Relaxed structures: GaBP2

In GaBP2, every Ga atom was replaced by Al or In. Each began in the structure of GaBP2, and the atoms and the lattice relaxed within its symmetry.

GaBP2 (Pmc21), relaxed in PBEsol+D3(BJ) (VASP):
{"group": "Pmc2_1", "cell": {"a": 3.423, "b": 6.107, "c": 5.754}, "sites": [["B", "2a", 0, 0.3503, 0], ["Ga", "2b", 0.5, 0.167, 0.4977], ["P", "2a", 0, 0.3639, 0.6546], ["P", "2b", 0.5, 0.2004, 0.0977]]}

GaBP2 (Pmc21), relaxed in MS1 (VASP):
{"group": "Pmc2_1", "cell": {"a": 3.472, "b": 6.162, "c": 5.813}, "sites": [["B", "2a", 0, 0.3504, 0.0001], ["Ga", "2b", 0.5, 0.1698, 0.4975], ["P", "2a", 0, 0.3629, 0.6537], ["P", "2b", 0.5, 0.1988, 0.0987]]}

AlBP2 (Pmc21), relaxed in MS1 (VASP):
{"group": "Pmc2_1", "cell": {"a": 3.483, "b": 6.242, "c": 5.839}, "sites": [["Al", "2b", 0.5, 0.1678, 0.4998], ["B", "2a", 0, 0.3523, 0.9989], ["P", "2a", 0, 0.3643, 0.6537], ["P", "2b", 0.5, 0.2009, 0.0976]]}

InBP2 (Pmc21), relaxed in PBEsol (Quantum ESPRESSO):
{"group": "Pmc2_1", "cell": {"a": 3.529, "b": 6.55, "c": 6.035}, "sites": [["B", "2a", 0, 0.3588, 0.0004], ["In", "2b", 0.5, 0.1665, 0.4973], ["P", "2a", 0, 0.3831, 0.6684], ["P", "2b", 0.5, 0.2131, 0.0838]]}

InBP2 (Pmc21), relaxed in PBEsol+D3(BJ) (VASP):
{"group": "Pmc2_1", "cell": {"a": 3.489, "b": 6.499, "c": 5.989}, "sites": [["B", "2a", 0, 0.3584, 0.0006], ["In", "2b", 0.5, 0.1654, 0.4969], ["P", "2a", 0, 0.3832, 0.6688], ["P", "2b", 0.5, 0.213, 0.0838]]}

InBP2 (Pmc21), relaxed in MS1 (VASP):
{"group": "Pmc2_1", "cell": {"a": 3.561, "b": 6.584, "c": 6.065}, "sites": [["B", "2a", 0, 0.3598, 0.9999], ["In", "2b", 0.5, 0.1664, 0.4983], ["P", "2a", 0, 0.3814, 0.667], ["P", "2b", 0.5, 0.2134, 0.0848]]}

InBP2 (Pmc21), held on the lattice of GaBP2, relaxed in r2SCAN (VASP):
{"group": "Pmc2_1", "cell": {"a": 3.472, "b": 6.172, "c": 5.818}, "sites": [["B", "2a", 0, 0.3588, 0.0013], ["In", "2b", 0.5, 0.1637, 0.495], ["P", "2a", 0, 0.3766, 0.6693], ["P", "2b", 0.5, 0.2174, 0.0845]]}

InBP2 (Pmc21), held on the lattice of GaBP2, relaxed in PBEsol (Quantum ESPRESSO):
{"group": "Pmc2_1", "cell": {"a": 3.454, "b": 6.158, "c": 5.798}, "sites": [["B", "2a", 0, 0.3592, 0.0019], ["In", "2b", 0.5, 0.1619, 0.4944], ["P", "2a", 0, 0.3767, 0.6704], ["P", "2b", 0.5, 0.2199, 0.0833]]}

InBP2 (Pmc21), held on the lattice of GaBP2, relaxed in MS1 (VASP):
{"group": "Pmc2_1", "cell": {"a": 3.472, "b": 6.162, "c": 5.813}, "sites": [["B", "2a", 0, 0.3596, 0.0015], ["In", "2b", 0.5, 0.1633, 0.4949], ["P", "2a", 0, 0.3762, 0.6697], ["P", "2b", 0.5, 0.2187, 0.0839]]}
